Relaxed structures: Cu3ZnAl2

Biaxial strain was applied to Cu3ZnAl2 in the (001) plane. Positive strain is tensile. Indices refer to the conventional cell of the ordered crystal (Imma). On the cubic axes of the simpler crystal in which Al and Zn aren't told apart, (001) is of the type {110}. The atoms and the rest of the lattice relaxed, so that the only stress is the imposed one.

Cu3ZnAl2 (Imma), relaxed in r2SCAN (VASP):
{"group": "Imma", "cell": {"a": 4.132, "b": 5.952, "c": 12.401}, "sites": [["Al", "4e", 0, 0.25, 0.4984], ["Al", "4e", 0, 0.25, 0.8337], ["Cu", "4a", 0, 0, 0], ["Cu", "8h", 0, 0.0036, 0.6661], ["Zn", "4e", 0, 0.25, 0.1679]]}

Cu3ZnAl2 (Imma), -1.2% biaxial strain in the (001) plane, relaxed in r2SCAN (VASP):
{"group": "Imma", "cell": {"a": 4.083, "b": 5.879, "c": 12.491}, "sites": [["Al", "4e", 0, 0.25, 0.4985], ["Al", "4e", 0, 0.25, 0.8336], ["Cu", "4a", 0, 0, 0], ["Cu", "8h", 0, 0.0036, 0.6659], ["Zn", "4e", 0, 0.25, 0.168]]}

Cu3ZnAl2 (Imma), -1.2% biaxial strain in the (001) plane, relaxed in PBEsol (GPAW):
{"group": "Imma", "cell": {"a": 4.141, "b": 5.728, "c": 12.674}, "sites": [["Al", "4e", 0, 0.25, 0.1668], ["Al", "4e", 0, 0.25, 0.5011], ["Cu", "4a", 0, 0, 0], ["Cu", "8h", 0, 0.0022, 0.3337], ["Zn", "4e", 0, 0.25, 0.8322]]}

Cu3ZnAl2 (Imma), -2.4% biaxial strain in the (001) plane, relaxed in r2SCAN (VASP):
{"group": "Imma", "cell": {"a": 4.033, "b": 5.808, "c": 12.596}, "sites": [["Al", "4e", 0, 0.25, 0.1666], ["Al", "4e", 0, 0.25, 0.5015], ["Cu", "4a", 0, 0, 0], ["Cu", "8h", 0, 0.0037, 0.3343], ["Zn", "4e", 0, 0.25, 0.8317]]}

Cu3ZnAl2 (Imma), -2.4% biaxial strain in the (001) plane, relaxed in PBEsol (GPAW):
{"group": "Imma", "cell": {"a": 4.09, "b": 5.659, "c": 12.823}, "sites": [["Al", "4e", 0, 0.25, 0.1669], ["Al", "4e", 0, 0.25, 0.501], ["Cu", "4a", 0, 0, 0], ["Cu", "8h", 0, 0.0018, 0.3337], ["Zn", "4e", 0, 0.25, 0.832]]}

Cu3ZnAl2 (Imma), -3.6% biaxial strain in the (001) plane, relaxed in r2SCAN (VASP):
{"group": "Imma", "cell": {"a": 3.983, "b": 5.737, "c": 12.713}, "sites": [["Al", "4e", 0, 0.25, 0.1668], ["Al", "4e", 0, 0.25, 0.5013], ["Cu", "4a", 0, 0, 0], ["Cu", "8h", 0, 0.0036, 0.3344], ["Zn", "4e", 0, 0.25, 0.8317]]}

Cu3ZnAl2 (Imma), -3.6% biaxial strain in the (001) plane, relaxed in PBEsol (GPAW):
{"group": "Imma", "cell": {"a": 4.04, "b": 5.589, "c": 12.976}, "sites": [["Al", "4e", 0, 0.25, 0.167], ["Al", "4e", 0, 0.25, 0.5011], ["Cu", "4a", 0, 0, 0], ["Cu", "8h", 0, 0.0016, 0.3338], ["Zn", "4e", 0, 0.25, 0.8319]]}

Cu3ZnAl2 (Imma), -3.6% biaxial strain in the (001) plane, other dimensions held, relaxed in r2SCAN (VASP):
{"group": "Imma", "cell": {"a": 3.983, "b": 5.737, "c": 12.4}, "sites": [["Al", "4e", 0, 0.25, 0.1665], ["Al", "4e", 0, 0.25, 0.5016], ["Cu", "4a", 0, 0, 0], ["Cu", "8h", 0, 0.0038, 0.3342], ["Zn", "4e", 0, 0.25, 0.8317]]}

Cu3ZnAl2 (Imma), -3.6% biaxial strain in the (001) plane, other dimensions held, relaxed in PBEsol (GPAW):
{"group": "Imma", "cell": {"a": 4.04, "b": 5.589, "c": 12.564}, "sites": [["Al", "4e", 0, 0.25, 0.1669], ["Al", "4e", 0, 0.25, 0.5009], ["Cu", "4a", 0, 0, 0], ["Cu", "8h", 0, 0.0018, 0.3337], ["Zn", "4e", 0, 0.25, 0.8322]]}
